Relaxed structures: Cs3Cu8Se6

Biaxial strain was applied to Cs3Cu8Se6 in the (001) plane. Positive strain is tensile. The atoms and the rest of the lattice relaxed, so that the only stress is the imposed one.

Cs3Cu8Se6 (C2/m), relaxed in PBEsol (VASP):
{"group": "C2/m", "cell": {"a": 18.787, "b": 3.977, "c": 10.374, "beta": 108.78}, "sites": [["Cs", "2b", 0, 0.5, 0], ["Cs", "4i", 0.1936, 0.5, 0.3074], ["Cu", "4i", 0.0147, 0.5, 0.6328], ["Cu", "4i", 0.0748, 0, 0.5352], ["Cu", "4i", 0.1026, 0, 0.7838], ["Cu", "4i", 0.1962, 0.5, 0.9107], ["Se", "4i", 0.0356, 0, 0.2955], ["Se", "4i", 0.1479, 0.5, 0.6543], ["Se", "4i", 0.1647, 0, 0.0203]]}

Cs3Cu8Se6 (C2/m), -0.5% biaxial strain in the (001) plane, relaxed in PBEsol (VASP):
{"group": "C2/m", "cell": {"a": 18.694, "b": 3.956, "c": 10.389, "beta": 108.58}, "sites": [["Cs", "2b", 0, 0.5, 0], ["Cs", "4i", 0.1933, 0.5, 0.3075], ["Cu", "4i", 0.0146, 0.5, 0.6324], ["Cu", "4i", 0.075, 0, 0.5344], ["Cu", "4i", 0.103, 0, 0.7832], ["Cu", "4i", 0.1963, 0.5, 0.9101], ["Se", "4i", 0.0358, 0, 0.2951], ["Se", "4i", 0.1485, 0.5, 0.654], ["Se", "4i", 0.1642, 0, 0.0197]]}

Cs3Cu8Se6 (C2/m), +0.5% biaxial strain in the (001) plane, relaxed in PBEsol (VASP):
{"group": "C2/m", "cell": {"a": 18.883, "b": 3.996, "c": 10.359, "beta": 109.0}, "sites": [["Cs", "2b", 0, 0.5, 0], ["Cs", "4i", 0.1938, 0.5, 0.3078], ["Cu", "4i", 0.0149, 0.5, 0.6333], ["Cu", "4i", 0.0747, 0, 0.5358], ["Cu", "4i", 0.1024, 0, 0.7844], ["Cu", "4i", 0.196, 0.5, 0.9112], ["Se", "4i", 0.0353, 0, 0.2957], ["Se", "4i", 0.1476, 0.5, 0.6546], ["Se", "4i", 0.1652, 0, 0.021]]}

Cs3Cu8Se6 (C2/m), +1% biaxial strain in the (001) plane, relaxed in PBEsol (VASP):
{"group": "C2/m", "cell": {"a": 18.977, "b": 4.016, "c": 10.343, "beta": 109.21}, "sites": [["Cs", "2b", 0, 0.5, 0], ["Cs", "4i", 0.1941, 0.5, 0.3081], ["Cu", "4i", 0.0151, 0.5, 0.6337], ["Cu", "4i", 0.0745, 0, 0.5365], ["Cu", "4i", 0.102, 0, 0.7851], ["Cu", "4i", 0.1958, 0.5, 0.9117], ["Se", "4i", 0.035, 0, 0.2959], ["Se", "4i", 0.1471, 0.5, 0.6548], ["Se", "4i", 0.1658, 0, 0.0217]]}

Cs3Cu8Se6 (C2/m), +1% biaxial strain in the (001) plane, other dimensions held, relaxed in PBEsol (VASP):
{"group": "C2/m", "cell": {"a": 18.977, "b": 4.016, "c": 10.385, "beta": 108.99}, "sites": [["Cs", "2b", 0, 0.5, 0], ["Cs", "4i", 0.1939, 0.5, 0.3063], ["Cu", "4i", 0.0152, 0.5, 0.6334], ["Cu", "4i", 0.0744, 0, 0.5362], ["Cu", "4i", 0.1022, 0, 0.7843], ["Cu", "4i", 0.1957, 0.5, 0.9106], ["Se", "4i", 0.0348, 0, 0.2965], ["Se", "4i", 0.1471, 0.5, 0.6545], ["Se", "4i", 0.1657, 0, 0.0201]]}
